Crystal record: LiYTe2 (P4/mmm)

This crystal was derived from LiYS2 (P4/mmm) by replacing S by Te.

How was it computed?
r2SCAN: meta-GGA DFT (VASP), gave the structure
HSE06: hybrid DFT (VASP), at the r2SCAN geometry
PBEsol: plane-wave DFT (Quantum ESPRESSO), relaxed for itself
LDA+SOC: plane-wave DFT (VASP), at the r2SCAN geometry

Computing times, on virtual CPUs of a shared Intel Xeon server
Method | k-points | One run
r2SCAN (VASP) | 9×9×7 | not given
PBEsol (Quantum ESPRESSO) | 9×9×7 | 82 s on 1 CPU
LDA+SOC (VASP) | 9×9×7 | not given
MN15-L (VASP) | 9×9×7 | not given
TPSS (VASP) | 9×9×7 | not given
HSE06 (VASP) | 5×5×4 | not given
One run is the wall time to compute the 4-atom cell from scratch, at fixed geometry with those k-points, plus any analysis of its bands, orbitals and charges, which differs between methods.

The Fermi velocity is from interpolated bands, which at times puts it 10 to 20% too low. The density of states is a broadened average over interpolated bands, and can be 20% or more from the value at the Fermi level itself.

Where are the atoms?
The crystal is tetragonal (P4/mmm). Its primitive cell in POSCAR format:
LiYTe2
1.0
4.3801 0 0
0 4.3801 0
0 0 5.9948
Li Te Y
1 2 1
Direct
0 0 0
0 0 0.5
0.5 0.5 0
0.5 0.5 0.5

What does the calculation predict?
Property | Method and value
Band gap (eV) | r2SCAN gives 0.19, HSE06 gives 0.49, PBEsol gives 0.00, LDA+SOC gives 0.00
Formation energy (eV/atom) | r2SCAN gives −1.463, PBEsol gives −1.222
Volume per atom (Å³) | r2SCAN gives 28.75, PBEsol gives 27.54
Bulk modulus (GPa) | PBEsol gives 49
Density of states at E_F (states/eV per atom) | PBEsol gives 0.23, LDA+SOC gives 0.17
Shear modulus (GPa) | PBEsol gives 25
Debye temperature from elasticity (K) | PBEsol gives 240
Highest phonon at Γ (cm⁻¹) | PBEsol gives 206
Mean Fermi velocity (10⁵ m/s) | PBEsol gives 3.0, LDA+SOC gives 2.8

The r2SCAN gap is so narrow that the bands may be crossed or inverted.

What is known of its stability?
At 0 K, PBEsol finds no imaginary vibration at the zone centre.